Relaxed structures: In2GaAlN4

One point defect at a time was put into In2GaAlN4: N vacancy (next to 2 Ga and 2 In); Al vacancy; In vacancy. The perfect cell has 32 atoms. Its lattice was held, and the atoms relaxed.

A neutral N vacancy (next to 2 Ga and 2 In) in In2GaAlN4 (Amm2), 32-atom cell, relaxed in r2SCAN:
{"group": "Imm2", "cell": {"a": 6.632, "b": 13.259, "c": 9.514}, "sites": [["Al", "4d", 0, 0.1254, 0.4957], ["Al", "4d", 0, 0.3759, 0.5009], ["Ga", "4d", 0, 0.1195, 0.0052], ["Ga", "4d", 0, 0.3634, 0.9982], ["In", "4c", 0.2266, 0.5, 0.7622], ["In", "4c", 0.2476, 0.5, 0.2481], ["In", "8e", 0.2489, 0.2505, 0.249], ["N", "2a", 0, 0, 0.3925], ["N", "2a", 0, 0, 0.8872], ["N", "2b", 0, 0.5, 0.3943], ["N", "4d", 0, 0.2413, 0.8887], ["N", "4d", 0, 0.2514, 0.3946], ["N", "8e", 0.243, 0.3771, 0.611], ["N", "8e", 0.247, 0.1244, 0.6021]]}

A neutral N vacancy (next to 2 Ga and 2 In) in In2GaAlN4 (Amm2), 32-atom cell, relaxed in PBEsol:
{"group": "Imm2", "cell": {"a": 6.632, "b": 13.26, "c": 9.488}, "sites": [["Al", "4d", 0, 0.1241, 0.5008], ["Al", "4d", 0, 0.3747, 0.4955], ["Ga", "4d", 0, 0.1362, 0.999], ["Ga", "4d", 0, 0.3802, 0.0053], ["In", "4c", 0.2268, 0, 0.7619], ["In", "4c", 0.2477, 0, 0.2483], ["In", "8e", 0.2489, 0.2495, 0.2489], ["N", "2a", 0, 0, 0.394], ["N", "2b", 0, 0.5, 0.3919], ["N", "2b", 0, 0.5, 0.8873], ["N", "4d", 0, 0.2487, 0.3941], ["N", "4d", 0, 0.258, 0.8885], ["N", "8e", 0.2434, 0.123, 0.6111], ["N", "8e", 0.2471, 0.3758, 0.6025]]}

A neutral Al vacancy in In2GaAlN4 (Amm2), 32-atom cell, spin-polarized, relaxed in r2SCAN (doubtful: the cell, or its vacuum, may be too small for this result):
{"group": "Imm2", "cell": {"a": 6.632, "b": 13.259, "c": 9.514}, "sites": [["Al", "2b", 0, 0.5, 0.5025], ["Al", "4d", 0, 0.2494, 0.5027], ["Ga", "2a", 0, 0, 0.9977], ["Ga", "2b", 0, 0.5, 0.9697], ["Ga", "4d", 0, 0.2537, 0.9977], ["In", "8e", 0.2389, 0.3719, 0.2583], ["In", "8e", 0.2455, 0.1264, 0.2416], ["N", "4c", 0.1201, 0.5, 0.1517], ["N", "4c", 0.2476, 0.5, 0.605], ["N", "4d", 0, 0.125, 0.8874], ["N", "4d", 0, 0.1459, 0.3736], ["N", "4d", 0, 0.3736, 0.8778], ["N", "4d", 0, 0.3737, 0.4098], ["N", "8e", 0.2469, 0.2445, 0.6049]]}

A neutral Al vacancy in In2GaAlN4 (Amm2), 32-atom cell, spin-polarized, relaxed in PBEsol (doubtful: the cell, or its vacuum, may be too small for this result):
{"group": "Imm2", "cell": {"a": 6.632, "b": 13.26, "c": 9.488}, "sites": [["Al", "2b", 0, 0.5, 0.5031], ["Al", "4d", 0, 0.2482, 0.5016], ["Ga", "2a", 0, 0, 0.9981], ["Ga", "2b", 0, 0.5, 0.9669], ["Ga", "4d", 0, 0.2539, 0.9976], ["In", "8e", 0.239, 0.3716, 0.2588], ["In", "8e", 0.2435, 0.1265, 0.2419], ["N", "4c", 0.1147, 0.5, 0.1526], ["N", "4c", 0.248, 0.5, 0.6052], ["N", "4d", 0, 0.1251, 0.8872], ["N", "4d", 0, 0.1437, 0.3749], ["N", "4d", 0, 0.3733, 0.8766], ["N", "4d", 0, 0.3738, 0.4097], ["N", "8e", 0.2472, 0.2441, 0.6047]]}

A neutral In vacancy in In2GaAlN4 (Amm2), 32-atom cell, spin-polarized, relaxed in r2SCAN:
31
Lattice="0 -6.6322 0 6.6295 -3.3161 4.7571 -6.6295 3.3161 4.7571" pbc="T T T"
In -1.532 -4.967 2.363
In -1.643 -1.664 2.37
In 1.657 -1.677 2.41
N 3.312 -8.26 3.746
N -3.253 -5 3.704
N -3.299 -1.616 3.724
N 0.003 -1.628 3.746
N -0.039 -5.014 3.856
N 3.354 -5.014 3.856
Al 6.589 -6.625 4.728
Ga -3.276 -3.304 4.727
Al -3.275 0.007 4.728
Al 3.286 -6.661 4.789
Ga 0.03 -3.306 4.774
Ga 3.285 -3.306 4.774
Al 0.028 -0.029 4.789
N -4.972 0.155 5.606
N -4.972 -3.449 5.675
N 1.657 -6.655 5.795
N 4.97 -6.636 5.756
N -1.655 -3.312 5.804
N 1.657 -3.304 5.84
N 4.97 -3.312 5.804
N -1.655 -0.004 5.756
In -1.672 -4.98 7.127
In 1.657 -4.984 7.145
In -1.783 -1.651 7.12
In 1.657 -1.658 7.179
N -0.015 -4.932 8.481
N -0.062 -1.684 8.461
Ga -0.039 0.012 9.484

A neutral In vacancy in In2GaAlN4 (Amm2), 32-atom cell, spin-polarized, relaxed in PBEsol:
31
Lattice="0 -6.6317 0 6.6298 -3.3159 4.7441 -6.6298 3.3159 4.7441" pbc="T T T"
In -1.527 -4.966 2.358
In -1.643 -1.664 2.365
In 1.657 -1.68 2.394
N 3.311 -8.263 3.732
N -3.253 -4.996 3.686
N -3.302 -1.619 3.711
N 0.004 -1.631 3.732
N -0.051 -5.012 3.851
N 3.366 -5.012 3.851
Ga -3.288 -3.306 4.717
Al -3.285 0.009 4.719
Al 3.291 -6.661 4.776
Ga 0.025 -3.307 4.759
Ga 3.29 -3.307 4.759
Al 0.023 -0.029 4.776
N -4.972 0.156 5.595
N 4.974 -6.636 5.745
N -4.972 -3.447 5.666
N -1.659 -0.004 5.745
N 1.657 -6.653 5.778
N -1.66 -3.311 5.79
N 1.657 -3.305 5.821
N 4.974 -3.311 5.79
In -1.672 -4.98 7.109
In 1.657 -4.984 7.123
In -1.788 -1.65 7.102
In 1.657 -1.658 7.155
N -0.062 -1.681 8.43
N -0.013 -4.934 8.455
Al -0.03 -3.307 9.463
Ga -0.027 0.01 9.461
